Relaxed structures: HfZr2Zn3

Films of HfZr2Zn3 with (110) faces were cut to different thicknesses. Each has the bulk's composition, and bare surfaces. The in-plane lattice was held at the bulk's, and all atoms relaxed.

The (110) surface of HfZr2Zn3 (P4/mmm), 4.6 Å film, relaxed in r2SCAN (doubtful: the cell's symmetry or starting geometry may have kept it from a lower structure):
12
Lattice="9.9443 0 0 0 4.6739 0 0 0 15.3167" pbc="T T F"
Zn 1.476 0 6.18
Zn 8.468 0 6.18
Zn 4.972 0 6.621
Hf 0 2.337 6.683
Zr 3.094 2.337 6.657
Zr 6.85 2.337 6.657
Hf 0 0 8.634
Zr 3.094 0 8.66
Zr 6.85 0 8.66
Zn 4.972 2.337 8.695
Zn 1.476 2.337 9.137
Zn 8.468 2.337 9.137

The (110) surface of HfZr2Zn3 (P4/mmm), 4.6 Å film, relaxed in PBEsol:
12
Lattice="9.8594 0 0 0 4.6349 0 0 0 15.3167" pbc="T T F"
Zn 1.475 0 6.148
Zn 8.385 0 6.148
Zn 4.93 0 6.559
Hf 0 2.317 6.737
Zr 3.071 2.317 6.706
Zr 6.788 2.317 6.706
Hf 0 0 8.58
Zr 3.071 0 8.611
Zr 6.788 0 8.611
Zn 4.93 2.317 8.758
Zn 1.475 2.317 9.169
Zn 8.385 2.317 9.169

The (110) surface of HfZr2Zn3 (P4/mmm), 7.0 Å film, relaxed in r2SCAN:
18
Lattice="9.9443 0 0 0 4.6739 0 0 0 17.6334" pbc="T T F"
Zn 1.584 0 6.417
Zn 8.36 0 6.417
Zn 4.972 0 6.464
Hf 0 2.337 6.537
Zr 3.273 2.337 6.54
Zr 6.671 2.337 6.54
Hf 0 0 8.817
Zr 3.289 0 8.817
Zr 6.655 0 8.817
Zn 1.61 2.337 8.817
Zn 4.972 2.337 8.817
Zn 8.335 2.337 8.817
Hf 0 2.337 11.096
Zr 3.273 2.337 11.093
Zr 6.671 2.337 11.093
Zn 1.584 0 11.216
Zn 4.972 0 11.17
Zn 8.36 0 11.216

The (110) surface of HfZr2Zn3 (P4/mmm), 7.0 Å film, relaxed in PBEsol:
18
Lattice="9.8594 0 0 0 4.6349 0 0 0 17.6334" pbc="T T F"
Zn 1.577 0 6.416
Zn 8.282 0 6.416
Zn 4.93 0 6.476
Hf 0 2.317 6.558
Zr 3.238 2.317 6.605
Zr 6.621 2.317 6.605
Hf 0 0 8.817
Zr 3.255 0 8.817
Zr 6.604 0 8.817
Zn 1.577 2.317 8.817
Zn 4.93 2.317 8.817
Zn 8.283 2.317 8.817
Zr 3.238 2.317 11.029
Zr 6.621 2.317 11.029
Hf 0 2.317 11.075
Zn 1.577 0 11.217
Zn 4.93 0 11.158
Zn 8.282 0 11.217

The (110) surface of HfZr2Zn3 (P4/mmm), 9.3 Å film, relaxed in r2SCAN:
24
Lattice="9.9443 0 0 0 4.6739 0 0 0 19.9501" pbc="T T F"
Zr 3.288 2.337 6.437
Zr 6.657 2.337 6.437
Zn 1.598 0 6.471
Zn 4.972 0 6.474
Zn 8.346 0 6.471
Hf 0 2.337 6.504
Hf 0 0 8.82
Zr 3.308 0 8.815
Zr 6.636 0 8.815
Zn 1.633 2.337 8.791
Zn 4.972 2.337 8.758
Zn 8.312 2.337 8.791
Hf 0 2.337 11.13
Zr 3.308 2.337 11.135
Zr 6.636 2.337 11.135
Zn 1.633 0 11.159
Zn 4.972 0 11.192
Zn 8.312 0 11.159
Hf 0 0 13.446
Zr 3.288 0 13.513
Zr 6.657 0 13.513
Zn 1.598 2.337 13.479
Zn 4.972 2.337 13.476
Zn 8.346 2.337 13.479

The (110) surface of HfZr2Zn3 (P4/mmm), 9.3 Å film, relaxed in PBEsol:
24
Lattice="9.8594 0 0 0 4.6349 0 0 0 19.9501" pbc="T T F"
Zn 1.592 0 6.469
Zn 4.93 0 6.476
Zn 8.268 0 6.469
Hf 0 2.317 6.543
Zr 3.26 2.317 6.502
Zr 6.6 2.317 6.502
Hf 0 0 8.817
Zr 3.279 0 8.818
Zr 6.58 0 8.818
Zn 1.619 2.317 8.817
Zn 4.93 2.317 8.793
Zn 8.241 2.317 8.817
Zn 1.619 0 11.133
Zn 8.241 0 11.133
Hf 0 2.317 11.133
Zr 3.279 2.317 11.132
Zr 6.58 2.317 11.132
Zn 4.93 0 11.157
Hf 0 0 13.407
Zr 3.26 0 13.448
Zr 6.6 0 13.448
Zn 1.592 2.317 13.481
Zn 4.93 2.317 13.475
Zn 8.268 2.317 13.481
